Relaxed structures: NiSnSb2

Superlattices of NiSnSb2 and NiSnBi2 were built with (11-20) interfaces. Each has n planes of Sb and then n of Bi, and n was varied. Indices refer to the conventional cell of the ordered crystal (P3m1). Each stands free: its atoms and lattice relaxed, so the two kinds of layer share one in-plane lattice. The two pure crystals are given unstrained, in the same structure.

NiSnBiSb (Pm), 1 + 1 superlattice, relaxed in PBEsol (VASP):
{"group": "Pm", "cell": {"a": 7.182, "b": 4.159, "c": 7.693, "beta": 90.22}, "sites": [["Bi", "1a", 0.003, 0, 0.9174], ["Bi", "1a", 0.6672, 0, 0.311], ["Ni", "1a", 0.6533, 0, 0.9825], ["Ni", "1b", 0.1833, 0.5, 0.0124], ["Sb", "1b", 0.162, 0.5, 0.3287], ["Sb", "1b", 0.4996, 0.5, 0.8956], ["Sn", "1a", 0.0004, 0, 0.529], ["Sn", "1b", 0.498, 0.5, 0.523]]}

NiSnBi2 (P3m1), relaxed in PBEsol (VASP):
{"group": "P3m1", "cell": {"a": 4.217, "c": 7.836}, "sites": [["Bi", "1a", 0, 0, 0.3199], ["Bi", "1b", "1/3", "2/3", 0.9059], ["Ni", "1a", 0, 0, 0.9978], ["Sn", "1b", "1/3", "2/3", 0.5262]]}
